Relaxed structures from a DFT study of Si on In's site in InP (F-43m)

They can include metastable forms and reference structures, such as a clean host or a free molecule. Learned potentials proposed many of the starting structures, and made any amorphous part.

A periodic cell (In26P27Si, charge -3), relaxed in DD-RSH-CAM:
54
Lattice="-8.8286 0 8.8286 0 8.8286 8.8286 -8.8286 8.8286 0" pbc="T T T"
In -5.899 3.029 2.936
In -11.72 8.929 3.101
P -4.395 4.455 4.435
P -7.371 7.386 4.411
P -10.179 10.486 4.396
In -11.741 5.877 5.908
In -5.919 5.903 5.904
In -14.55 8.917 5.944
In -8.842 8.898 5.865
In -11.715 11.842 5.944
In -8.808 2.881 6.011
P -7.32 4.395 7.416
P -10.281 7.398 7.371
P -4.439 7.392 7.356
P -7.338 10.352 7.363
P -10.265 13.358 7.387
P -13.261 10.484 7.48
Si -0.352 8.165 8.496
In -14.68 5.952 8.729
In -11.655 2.891 8.848
In -8.817 5.894 8.838
In -11.786 8.899 8.811
In -8.821 11.842 8.835
In -2.929 5.975 8.878
In -5.868 8.884 8.861
In -15.021 11.637 9.182
P -16.757 9.673 9.735
P -13.272 13.275 10.243
P -10.245 4.402 10.337
P -13.239 7.389 10.285
P -7.329 7.374 10.329
P -10.29 10.351 10.319
P -7.36 13.357 10.294
P -4.386 10.343 10.358
P -10.411 16.29 10.386
In -14.964 8.906 11.515
In -17.318 11.642 11.462
In -11.754 5.908 11.745
In -8.793 8.885 11.792
In -11.843 11.825 11.76
In -14.659 14.717 11.819
In -8.927 14.776 11.801
P -13.352 10.252 13.132
P -10.298 7.394 13.223
P -16.235 13.274 13.209
P -7.296 10.336 13.28
P -10.283 13.169 13.296
P -13.185 16.225 13.294
In -14.722 11.824 14.641
In -8.77 5.976 14.727
In -11.819 8.87 14.669
P -16.103 16.296 16.089
P -13.188 13.177 16.196
P -10.218 10.081 16.28

A periodic cell (In26P27Si, charge -2, net moment 1 μB), relaxed in DD-RSH-CAM:
54
Lattice="-8.8286 0 8.8286 0 8.8286 8.8286 -8.8286 8.8286 0" pbc="T T T"
In -5.906 2.988 2.929
P -4.417 4.444 4.412
P -7.379 7.373 4.406
P -10.327 10.329 4.385
In -2.929 2.985 5.894
In -5.892 5.919 5.881
In -8.858 8.865 5.864
In -2.88 8.828 5.956
P -7.36 4.432 7.348
P -10.32 7.365 7.335
P -13.268 10.333 7.327
P -4.421 7.366 7.375
P -7.368 10.314 7.354
P -10.299 13.309 7.361
In -5.945 2.913 8.846
In -8.842 5.903 8.817
In -11.793 8.866 8.797
In -5.883 8.864 8.844
In -8.834 11.816 8.823
In -11.759 14.764 8.899
Si -8.788 17.484 8.874
P -16.363 10.138 10.119
P -10.234 16.332 10.217
P -10.314 4.434 10.297
P -13.251 7.373 10.275
P -7.361 7.363 10.3
P -10.304 10.315 10.288
P -4.41 10.333 10.316
P -13.272 13.22 10.289
P -7.367 13.304 10.288
In -8.815 2.916 11.706
In -14.767 8.839 11.716
In -8.894 14.764 11.745
In -11.777 5.922 11.766
In -8.817 8.864 11.776
In -11.791 11.78 11.78
In -14.714 14.697 11.774
In -11.785 17.61 11.763
P -10.286 7.371 13.242
P -16.201 13.221 13.219
P -13.251 16.164 13.231
P -13.238 10.259 13.251
P -7.344 10.326 13.253
P -10.289 13.207 13.262
In -14.707 11.782 14.698
In -11.79 14.688 14.692
In -17.594 14.769 14.733
In -14.717 17.606 14.704
In -8.848 11.719 14.784
P -13.222 13.212 16.194
P -16.27 16.34 16.26
P -10.092 10.091 16.401
In -11.71 11.722 17.632
In -14.742 14.767 17.584
